Relaxed structures: RhGe4

Films of RhGe4 with (10-10) faces were cut to different thicknesses. Each has the bulk's composition, and bare surfaces. The in-plane lattice was held at the bulk's, and all atoms relaxed.

RhGe4 (P3121), relaxed in r2SCAN+rVV10:
{"group": "P3_121", "cell": {"a": 6.192, "c": 7.804}, "sites": [["Ge", "3b", 0, 0.0719, "1/6"], ["Ge", "3b", 0, 0.6136, "1/6"], ["Ge", "6c", 0.2221, 0.4836, 0.9479], ["Rh", "3a", 0, 0.3175, "2/3"]]}

The (10-10) surface of RhGe4 (P3121), 3.6 Å film, relaxed in r2SCAN:
10
Lattice="6.2166 0 0 0 7.8286 0 0 0 15.9543" pbc="T T F"
Ge 4.449 1.906 6.468
Ge 2.245 3.122 6.731
Rh 0.904 4.857 7.622
Ge 6.065 7.015 7.935
Ge 1.669 0.958 7.998
Ge 4.777 4.261 7.956
Ge 2.957 6.033 8.019
Rh 4.012 0.362 8.332
Ge 5.354 2.097 9.223
Ge 1.341 3.313 9.486

The (10-10) surface of RhGe4 (P3121), 3.6 Å film, relaxed in PBEsol:
10
Lattice="6.1744 0 0 0 7.8031 0 0 0 15.9543" pbc="T T F"
Ge 4.626 2.077 6.544
Ge 2.32 3.192 6.708
Ge 1.573 0.916 7.733
Rh 0.822 4.778 7.681
Ge 5.887 6.938 7.864
Ge 2.799 6.068 8.091
Ge 4.66 4.286 8.222
Rh 3.909 0.424 8.273
Ge 5.407 2.01 9.246
Ge 1.539 3.125 9.411

The (10-10) surface of RhGe4 (P3121), 3.6 Å film, relaxed in r2SCAN+rVV10:
10
Lattice="6.1927 0 0 0 7.8027 0 0 0 15.9543" pbc="T T F"
Ge 4.492 1.944 6.486
Ge 2.255 3.11 6.717
Rh 0.884 4.817 7.625
Ge 1.636 0.937 7.939
Ge 6.007 6.973 7.932
Ge 4.733 4.265 8.015
Ge 2.91 6.032 8.023
Rh 3.98 0.385 8.329
Ge 5.351 2.092 9.237
Ge 1.395 3.258 9.468

The (10-10) surface of RhGe4 (P3121), 8.9 Å film, relaxed in r2SCAN:
25
Lattice="6.2166 0 0 0 7.8286 0 0 0 21.3016" pbc="T T F"
Ge 2.064 3.161 6.672
Ge 4.008 1.587 6.818
Rh 0.851 5.119 7.236
Ge 4.869 4.003 7.499
Ge 0.047 7.307 7.798
Ge 3.09 5.845 7.885
Ge 1.874 1.214 8.525
Rh 4.129 0.037 9.002
Ge 5.417 2.176 9.305
Ge 0.944 4.872 9.593
Ge 3.475 3.888 10.212
Rh 1.285 2.61 10.651
Ge 2.719 6.524 10.651
Ge 5.532 6.524 10.651
Ge 3.475 1.331 11.09
Ge 0.944 0.347 11.709
Ge 5.417 3.043 11.996
Rh 4.129 5.182 12.3
Ge 1.874 4.005 12.777
Ge 3.09 7.203 13.416
Ge 0.047 5.741 13.504
Ge 4.869 1.216 13.803
Rh 0.851 0.1 14.065
Ge 4.008 3.632 14.484
Ge 2.064 2.058 14.63

The (10-10) surface of RhGe4 (P3121), 8.9 Å film, relaxed in PBEsol:
25
Lattice="6.1744 0 0 0 7.8031 0 0 0 21.3016" pbc="T T F"
Ge 2.089 3.156 6.764
Ge 4.06 1.55 6.86
Rh 0.832 5.11 7.233
Ge 4.818 4.019 7.509
Ge 0.032 7.285 7.808
Ge 3.045 5.881 7.871
Ge 1.863 1.19 8.56
Rh 4.086 0.037 9.026
Ge 5.404 2.147 9.299
Ge 0.892 4.833 9.59
Ge 3.475 3.886 10.153
Rh 1.296 2.601 10.651
Ge 2.637 6.503 10.651
Ge 5.462 6.503 10.651
Ge 3.475 1.316 11.149
Ge 0.892 0.37 11.712
Ge 5.404 3.055 12.002
Rh 4.086 5.165 12.276
Ge 1.863 4.012 12.742
Ge 3.045 7.124 13.431
Ge 0.032 5.72 13.494
Ge 4.818 1.183 13.793
Rh 0.832 0.092 14.068
Ge 4.06 3.653 14.441
Ge 2.089 2.046 14.537

The (10-10) surface of RhGe4 (P3121), 8.9 Å film, relaxed in r2SCAN+rVV10:
25
Lattice="6.1927 0 0 0 7.8027 0 0 0 21.3016" pbc="T T F"
Ge 2.052 3.14 6.687
Ge 4.009 1.572 6.827
Rh 0.845 5.103 7.236
Ge 4.845 3.989 7.508
Ge 0.047 7.289 7.8
Ge 3.075 5.834 7.885
Ge 1.866 1.208 8.532
Rh 4.11 0.037 9.011
Ge 5.4 2.166 9.312
Ge 0.934 4.856 9.591
Ge 3.466 3.879 10.199
Rh 1.287 2.601 10.651
Ge 2.699 6.502 10.651
Ge 5.508 6.502 10.651
Ge 3.466 1.323 11.103
Ge 0.934 0.346 11.711
Ge 5.4 3.036 11.99
Rh 4.11 5.164 12.29
Ge 1.866 3.994 12.77
Ge 3.075 7.17 13.417
Ge 0.047 5.716 13.502
Ge 4.845 1.213 13.793
Rh 0.845 0.099 14.065
Ge 4.009 3.63 14.474
Ge 2.052 2.062 14.614

The (10-10) surface of RhGe4 (P3121), 14.3 Å film, relaxed in r2SCAN:
40
Lattice="6.2166 0 0 0 7.8286 0 0 0 26.6489" pbc="T T F"
Ge 1.989 3.124 6.713
Ge 3.947 1.585 6.846
Rh 0.78 5.085 7.235
Ge 4.798 3.986 7.543
Ge 6.215 7.27 7.818
Ge 3.02 5.84 7.874
Ge 1.813 1.183 8.546
Rh 4.074 0.042 8.967
Ge 5.375 2.154 9.382
Ge 0.886 4.856 9.592
Ge 3.432 3.95 10.201
Ge 5.528 6.592 10.634
Rh 1.251 2.605 10.658
Ge 2.686 6.536 10.652
Ge 3.414 1.339 11.075
Ge 0.884 0.373 11.831
Ge 5.407 3.03 12.071
Rh 4.196 5.229 12.32
Ge 2.027 3.906 12.719
Ge 3.342 7.459 13.212
Ge 0.233 5.589 13.437
Ge 5.135 1.313 13.929
Rh 1.087 7.818 14.329
Ge 2.299 2.189 14.578
Ge 3.992 4.846 14.818
Ge 0.306 3.88 15.574
Rh 4.359 2.615 15.99
Ge 2.42 6.455 16.015
Ge 5.794 6.512 15.997
Ge 0.324 1.269 16.447
Ge 3.995 0.363 17.057
Ge 2.266 3.065 17.267
Rh 0.965 5.177 17.682
Ge 4.921 4.036 18.103
Ge 3.107 5.777 18.831
Ge 6.129 7.208 18.775
Ge 1.69 1.233 19.106
Rh 3.888 0.134 19.414
Ge 0.839 3.635 19.803
Ge 5.097 2.095 19.936

The (10-10) surface of RhGe4 (P3121), 14.3 Å film, relaxed in PBEsol:
40
Lattice="6.1744 0 0 0 7.8031 0 0 0 26.6489" pbc="T T F"
Ge 2.046 3.15 6.828
Ge 3.994 1.533 6.887
Rh 0.753 5.083 7.253
Ge 4.745 3.997 7.548
Ge 6.15 7.257 7.836
Ge 2.968 5.873 7.891
Ge 1.799 1.164 8.585
Rh 4.026 0.04 9.014
Ge 5.353 2.133 9.382
Ge 0.827 4.824 9.612
Ge 3.43 3.954 10.156
Rh 1.257 2.6 10.661
Ge 2.608 6.512 10.686
Ge 5.465 6.591 10.654
Ge 3.418 1.341 11.137
Ge 0.86 0.406 11.855
Ge 5.387 3.039 12.091
Rh 4.167 5.212 12.316
Ge 2.035 3.889 12.695
Ge 3.335 7.408 13.253
Ge 0.247 5.597 13.396
Ge 5.123 1.313 13.954
Rh 1.079 7.793 14.333
Ge 2.3 2.163 14.557
Ge 3.947 4.796 14.794
Ge 0.331 3.861 15.511
Rh 4.344 2.602 15.988
Ge 2.378 6.414 15.995
Ge 5.695 6.493 15.963
Ge 0.343 1.248 16.493
Ge 3.915 0.378 17.037
Ge 2.266 3.069 17.267
Rh 0.939 5.162 17.635
Ge 4.886 4.038 18.064
Ge 3.062 5.748 18.813
Ge 6.055 7.133 18.758
Ge 1.658 1.205 19.101
Rh 3.84 0.119 19.396
Ge 5.133 2.052 19.821
Ge 0.906 3.669 19.762

The (10-10) surface of RhGe4 (P3121), 14.3 Å film, relaxed in r2SCAN+rVV10:
40
Lattice="6.1927 0 0 0 7.8027 0 0 0 26.6489" pbc="T T F"
Ge 1.973 3.102 6.738
Ge 3.947 1.571 6.866
Rh 0.773 5.069 7.245
Ge 4.775 3.974 7.563
Ge 6.192 7.252 7.828
Ge 3.005 5.828 7.884
Ge 1.803 1.178 8.563
Rh 4.053 0.042 8.986
Ge 5.355 2.144 9.399
Ge 0.877 4.84 9.6
Ge 3.423 3.94 10.202
Ge 5.504 6.571 10.641
Rh 1.251 2.596 10.666
Ge 2.666 6.514 10.664
Ge 3.408 1.334 11.096
Ge 0.879 0.371 11.836
Ge 5.391 3.022 12.08
Rh 4.18 5.212 12.322
Ge 2.024 3.893 12.718
Ge 3.335 7.433 13.22
Ge 0.239 5.572 13.429
Ge 5.12 1.309 13.93
Rh 1.084 7.793 14.327
Ge 2.295 2.179 14.569
Ge 3.975 4.831 14.813
Ge 0.311 3.868 15.553
Rh 4.347 2.605 15.983
Ge 2.407 6.433 16.008
Ge 5.762 6.49 15.985
Ge 0.326 1.262 16.447
Ge 3.973 0.362 17.048
Ge 2.259 3.058 17.25
Rh 0.957 5.16 17.663
Ge 4.899 4.024 18.086
Ge 3.095 5.752 18.821
Ge 6.101 7.176 18.765
Ge 1.679 1.228 19.086
Rh 3.87 0.133 19.404
Ge 0.851 3.631 19.783
Ge 5.07 2.1 19.911
